Relaxed structures: Nb3CN2

In Nb3CN2, one N atom in 16 (site 2 of 3) was replaced by O, F or P. All runs used one cell of 48 atoms, in which the atoms and the lattice relaxed.

Nb3CN2 (P-6m2), relaxed in r2SCAN:
{"group": "P-6m2", "cell": {"a": 2.986, "c": 17.196}, "sites": [["C", "2g", 0, 0, 0.333], ["N", "1a", 0, 0, 0], ["N", "1b", 0, 0, 0.5], ["N", "2g", 0, 0, 0.1644], ["Nb", "2h", "1/3", "2/3", 0.0833], ["Nb", "2h", "1/3", "2/3", 0.2508], ["Nb", "2h", "1/3", "2/3", 0.4158]]}

Nb3CN2 (P-6m2), relaxed in PBEsol:
{"group": "P-6m2", "cell": {"a": 2.965, "c": 17.096}, "sites": [["C", "2g", 0, 0, 0.3329], ["N", "1a", 0, 0, 0], ["N", "1b", 0, 0, 0.5], ["N", "2g", 0, 0, 0.1644], ["Nb", "2h", "1/3", "2/3", 0.0832], ["Nb", "2h", "1/3", "2/3", 0.2504], ["Nb", "2h", "1/3", "2/3", 0.416]]}

Nb3CN2 (P-6m2), relaxed in r2SCAN+D3(BJ):
{"group": "P-6m2", "cell": {"a": 2.974, "c": 17.142}, "sites": [["C", "2g", 0, 0, 0.333], ["N", "1a", 0, 0, 0], ["N", "1b", 0, 0, 0.5], ["N", "2g", 0, 0, 0.1645], ["Nb", "2h", "1/3", "2/3", 0.0833], ["Nb", "2h", "1/3", "2/3", 0.2507], ["Nb", "2h", "1/3", "2/3", 0.4158]]}

O substituting for N (site 2 of 3) in Nb3CN2 (P-6m2), 1 in 16, relaxed in r2SCAN:
{"group": "P3m1", "cell": {"a": 5.969, "c": 17.229}, "sites": [["C", "1a", 0, 0, 0.3327], ["C", "1a", 0, 0, 0.6671], ["C", "3d", 0, 0.5, 0.667], ["C", "3d", 0.0012, 0.5006, 0.3331], ["N", "1a", 0, 0, 0.0003], ["N", "1a", 0, 0, 0.5001], ["N", "1a", 0, 0, 0.8354], ["N", "3d", 0.0007, 0.5004, 0.1641], ["N", "3d", 0.0014, 0.5007, 0.0001], ["N", "3d", 0.5001, 0.0001, 0.8354], ["N", "3d", 0.5001, 0.0003, 0.5001], ["Nb", "1c", "2/3", "1/3", 0.0831], ["Nb", "1c", "2/3", "1/3", 0.2508], ["Nb", "1c", "2/3", "1/3", 0.4162], ["Nb", "1c", "2/3", "1/3", 0.5843], ["Nb", "1c", "2/3", "1/3", 0.749], ["Nb", "1c", "2/3", "1/3", 0.9163], ["Nb", "3d", 0.1666, 0.3332, 0.9163], ["Nb", "3d", 0.1666, 0.3332, 0.4162], ["Nb", "3d", 0.1667, 0.3333, 0.749], ["Nb", "3d", 0.1667, 0.3333, 0.5843], ["Nb", "3d", 0.1683, 0.3366, 0.2521], ["Nb", "3d", 0.1684, 0.3368, 0.0823], ["O", "1a", 0, 0, 0.1642]]}

O substituting for N (site 2 of 3) in Nb3CN2 (P-6m2), 1 in 16, relaxed in PBEsol:
{"group": "P3m1", "cell": {"a": 5.927, "c": 17.126}, "sites": [["C", "1a", 0, 0, 0.3327], ["C", "1a", 0, 0, 0.6671], ["C", "3d", 0, 0.5, 0.6671], ["C", "3d", 0.0012, 0.5006, 0.333], ["N", "1a", 0, 0, 0.0003], ["N", "1a", 0, 0, 0.5001], ["N", "1a", 0, 0, 0.8354], ["N", "3d", 0.0008, 0.5004, 0.1642], ["N", "3d", 0.0013, 0.5007, 0], ["N", "3d", 0.5001, 0.0001, 0.8355], ["N", "3d", 0.5001, 0.0003, 0.5001], ["Nb", "1c", "2/3", "1/3", 0.0831], ["Nb", "1c", "2/3", "1/3", 0.2505], ["Nb", "1c", "2/3", "1/3", 0.4164], ["Nb", "1c", "2/3", "1/3", 0.5841], ["Nb", "1c", "2/3", "1/3", 0.7494], ["Nb", "1c", "2/3", "1/3", 0.9164], ["Nb", "3d", 0.1666, 0.3332, 0.9164], ["Nb", "3d", 0.1666, 0.3332, 0.4164], ["Nb", "3d", 0.1667, 0.3333, 0.5841], ["Nb", "3d", 0.1667, 0.3333, 0.7494], ["Nb", "3d", 0.1682, 0.3363, 0.2516], ["Nb", "3d", 0.1683, 0.3366, 0.0823], ["O", "1a", 0, 0, 0.1642]]}

O substituting for N (site 2 of 3) in Nb3CN2 (P-6m2), 1 in 16, relaxed in r2SCAN+D3(BJ):
{"group": "P3m1", "cell": {"a": 5.945, "c": 17.174}, "sites": [["C", "1a", 0, 0, 0.3327], ["C", "1a", 0, 0, 0.667], ["C", "3d", 0, 0.5, 0.667], ["C", "3d", 0.0011, 0.5006, 0.3331], ["N", "1a", 0, 0, 0.0003], ["N", "1a", 0, 0, 0.5001], ["N", "1a", 0, 0, 0.8354], ["N", "3d", 0.0007, 0.5003, 0.1642], ["N", "3d", 0.0013, 0.5007, 0.0001], ["N", "3d", 0.5001, 0.0001, 0.8354], ["N", "3d", 0.5001, 0.0003, 0.5001], ["Nb", "1c", "2/3", "1/3", 0.0831], ["Nb", "1c", "2/3", "1/3", 0.2508], ["Nb", "1c", "2/3", "1/3", 0.4162], ["Nb", "1c", "2/3", "1/3", 0.5843], ["Nb", "1c", "2/3", "1/3", 0.7491], ["Nb", "1c", "2/3", "1/3", 0.9163], ["Nb", "3d", 0.1666, 0.3332, 0.9163], ["Nb", "3d", 0.1666, 0.3332, 0.4162], ["Nb", "3d", 0.1667, 0.3333, 0.7491], ["Nb", "3d", 0.1667, 0.3333, 0.5843], ["Nb", "3d", 0.1682, 0.3365, 0.252], ["Nb", "3d", 0.1684, 0.3367, 0.0823], ["O", "1a", 0, 0, 0.1643]]}

F substituting for N (site 2 of 3) in Nb3CN2 (P-6m2), 1 in 16, relaxed in r2SCAN:
{"group": "P3m1", "cell": {"a": 5.974, "c": 17.291}, "sites": [["C", "1a", 0, 0, 0.3328], ["C", "1a", 0, 0, 0.6671], ["C", "3d", 0.0001, 0.5, 0.6671], ["C", "3d", 0.0014, 0.5007, 0.334], ["F", "1a", 0, 0, 0.1645], ["N", "1a", 0, 0, 0.0004], ["N", "1a", 0, 0, 0.5006], ["N", "1a", 0, 0, 0.8352], ["N", "3d", 0.0018, 0.5009, 0.9992], ["N", "3d", 0.0027, 0.5014, 0.1633], ["N", "3d", 0.5001, 0.0002, 0.8352], ["N", "3d", 0.5003, 0.0005, 0.5006], ["Nb", "1c", "2/3", "1/3", 0.0827], ["Nb", "1c", "2/3", "1/3", 0.2508], ["Nb", "1c", "2/3", "1/3", 0.4173], ["Nb", "1c", "2/3", "1/3", 0.5846], ["Nb", "1c", "2/3", "1/3", 0.7485], ["Nb", "1c", "2/3", "1/3", 0.9152], ["Nb", "3d", 0.1663, 0.3327, 0.9153], ["Nb", "3d", 0.1664, 0.3328, 0.4174], ["Nb", "3d", 0.1667, 0.3333, 0.7486], ["Nb", "3d", 0.1667, 0.3334, 0.5847], ["Nb", "3d", 0.171, 0.3419, 0.2545], ["Nb", "3d", 0.1717, 0.3435, 0.0802]]}

F substituting for N (site 2 of 3) in Nb3CN2 (P-6m2), 1 in 16, relaxed in PBEsol:
{"group": "P3m1", "cell": {"a": 5.933, "c": 17.184}, "sites": [["C", "1a", 0, 0, 0.3328], ["C", "1a", 0, 0, 0.6672], ["C", "3d", 0, 0.5, 0.6672], ["C", "3d", 0.0015, 0.5007, 0.3339], ["F", "1a", 0, 0, 0.1645], ["N", "1a", 0, 0, 0.0002], ["N", "1a", 0, 0, 0.5006], ["N", "1a", 0, 0, 0.8351], ["N", "3d", 0.0017, 0.5008, 0.999], ["N", "3d", 0.0028, 0.5014, 0.1636], ["N", "3d", 0.5001, 0.0002, 0.8351], ["N", "3d", 0.5003, 0.0006, 0.5006], ["Nb", "1c", "2/3", "1/3", 0.0827], ["Nb", "1c", "2/3", "1/3", 0.2504], ["Nb", "1c", "2/3", "1/3", 0.4174], ["Nb", "1c", "2/3", "1/3", 0.5844], ["Nb", "1c", "2/3", "1/3", 0.7489], ["Nb", "1c", "2/3", "1/3", 0.9154], ["Nb", "3d", 0.1663, 0.3327, 0.9155], ["Nb", "3d", 0.1664, 0.3328, 0.4175], ["Nb", "3d", 0.1667, 0.3333, 0.5844], ["Nb", "3d", 0.1667, 0.3334, 0.749], ["Nb", "3d", 0.1709, 0.3417, 0.2539], ["Nb", "3d", 0.1715, 0.3431, 0.0804]]}

F substituting for N (site 2 of 3) in Nb3CN2 (P-6m2), 1 in 16, relaxed in r2SCAN+D3(BJ):
{"group": "P3m1", "cell": {"a": 5.951, "c": 17.236}, "sites": [["C", "1a", 0, 0, 0.3328], ["C", "1a", 0, 0, 0.6671], ["C", "3d", 0.0001, 0.5, 0.6671], ["C", "3d", 0.0013, 0.5006, 0.334], ["F", "1a", 0, 0, 0.1646], ["N", "1a", 0, 0, 0.0004], ["N", "1a", 0, 0, 0.5006], ["N", "1a", 0, 0, 0.8352], ["N", "3d", 0.0017, 0.5008, 0.9992], ["N", "3d", 0.0026, 0.5013, 0.1633], ["N", "3d", 0.5001, 0.0002, 0.8352], ["N", "3d", 0.5003, 0.0005, 0.5006], ["Nb", "1c", "2/3", "1/3", 0.0827], ["Nb", "1c", "2/3", "1/3", 0.2508], ["Nb", "1c", "2/3", "1/3", 0.4173], ["Nb", "1c", "2/3", "1/3", 0.5846], ["Nb", "1c", "2/3", "1/3", 0.7486], ["Nb", "1c", "2/3", "1/3", 0.9152], ["Nb", "3d", 0.1663, 0.3327, 0.9154], ["Nb", "3d", 0.1664, 0.3328, 0.4174], ["Nb", "3d", 0.1667, 0.3333, 0.7486], ["Nb", "3d", 0.1667, 0.3334, 0.5847], ["Nb", "3d", 0.1708, 0.3417, 0.2543], ["Nb", "3d", 0.1716, 0.3432, 0.0803]]}

P substituting for N (site 2 of 3) in Nb3CN2 (P-6m2), 1 in 16, relaxed in r2SCAN:
{"group": "P3m1", "cell": {"a": 6.012, "c": 17.318}, "sites": [["C", "1a", 0, 0, 0.3365], ["C", "1a", 0, 0, 0.6671], ["C", "3d", 0.0001, 0.5001, 0.6671], ["C", "3d", 0.5018, 0.0037, 0.3364], ["N", "1a", 0, 0, 0.5016], ["N", "1a", 0, 0, 0.8339], ["N", "1a", 0, 0, 0.9956], ["N", "3d", 0.0023, 0.5012, 0.1636], ["N", "3d", 0.5002, 0.0003, 0.5016], ["N", "3d", 0.5003, 0.0007, 0.8341], ["N", "3d", 0.502, 0.004, 0.9967], ["Nb", "1c", "2/3", "1/3", 0.0827], ["Nb", "1c", "2/3", "1/3", 0.2516], ["Nb", "1c", "2/3", "1/3", 0.4176], ["Nb", "1c", "2/3", "1/3", 0.585], ["Nb", "1c", "2/3", "1/3", 0.7486], ["Nb", "1c", "2/3", "1/3", 0.9149], ["Nb", "3d", 0.1659, 0.3318, 0.4183], ["Nb", "3d", 0.166, 0.332, 0.9144], ["Nb", "3d", 0.1667, 0.3334, 0.7485], ["Nb", "3d", 0.1668, 0.3336, 0.585], ["Nb", "3d", 0.1732, 0.3463, 0.2551], ["Nb", "3d", 0.1736, 0.3471, 0.079], ["P", "1a", 0, 0, 0.1658]]}

P substituting for N (site 2 of 3) in Nb3CN2 (P-6m2), 1 in 16, relaxed in PBEsol:
{"group": "P3m1", "cell": {"a": 5.968, "c": 17.22}, "sites": [["C", "1a", 0, 0, 0.336], ["C", "1a", 0, 0, 0.6672], ["C", "3d", 0.0001, 0.5001, 0.6672], ["C", "3d", 0.5019, 0.0038, 0.3364], ["N", "1a", 0, 0, 0.5016], ["N", "1a", 0, 0, 0.834], ["N", "1a", 0, 0, 0.996], ["N", "3d", 0.0022, 0.5011, 0.1637], ["N", "3d", 0.5001, 0.0003, 0.5016], ["N", "3d", 0.5003, 0.0005, 0.8341], ["N", "3d", 0.5021, 0.0042, 0.9965], ["Nb", "1c", "2/3", "1/3", 0.0825], ["Nb", "1c", "2/3", "1/3", 0.2512], ["Nb", "1c", "2/3", "1/3", 0.418], ["Nb", "1c", "2/3", "1/3", 0.5848], ["Nb", "1c", "2/3", "1/3", 0.7489], ["Nb", "1c", "2/3", "1/3", 0.9148], ["Nb", "3d", 0.166, 0.332, 0.4185], ["Nb", "3d", 0.1661, 0.3322, 0.9144], ["Nb", "3d", 0.1667, 0.3334, 0.7488], ["Nb", "3d", 0.1668, 0.3335, 0.5848], ["Nb", "3d", 0.1733, 0.3465, 0.2549], ["Nb", "3d", 0.1736, 0.3472, 0.0788], ["P", "1a", 0, 0, 0.1658]]}

P substituting for N (site 2 of 3) in Nb3CN2 (P-6m2), 1 in 16, relaxed in r2SCAN+D3(BJ):
{"group": "P3m1", "cell": {"a": 5.988, "c": 17.263}, "sites": [["C", "1a", 0, 0, 0.3363], ["C", "1a", 0, 0, 0.6671], ["C", "3d", 0.0001, 0.5001, 0.6671], ["C", "3d", 0.5019, 0.0037, 0.3364], ["N", "1a", 0, 0, 0.5016], ["N", "1a", 0, 0, 0.8339], ["N", "1a", 0, 0, 0.9957], ["N", "3d", 0.0023, 0.5011, 0.1637], ["N", "3d", 0.5002, 0.0003, 0.5016], ["N", "3d", 0.5003, 0.0006, 0.834], ["N", "3d", 0.5021, 0.0041, 0.9966], ["Nb", "1c", "2/3", "1/3", 0.0827], ["Nb", "1c", "2/3", "1/3", 0.2515], ["Nb", "1c", "2/3", "1/3", 0.4177], ["Nb", "1c", "2/3", "1/3", 0.585], ["Nb", "1c", "2/3", "1/3", 0.7486], ["Nb", "1c", "2/3", "1/3", 0.9149], ["Nb", "3d", 0.1659, 0.3318, 0.4183], ["Nb", "3d", 0.1661, 0.3321, 0.9144], ["Nb", "3d", 0.1667, 0.3334, 0.7485], ["Nb", "3d", 0.1668, 0.3336, 0.585], ["Nb", "3d", 0.1731, 0.3463, 0.2551], ["Nb", "3d", 0.1735, 0.347, 0.079], ["P", "1a", 0, 0, 0.1658]]}
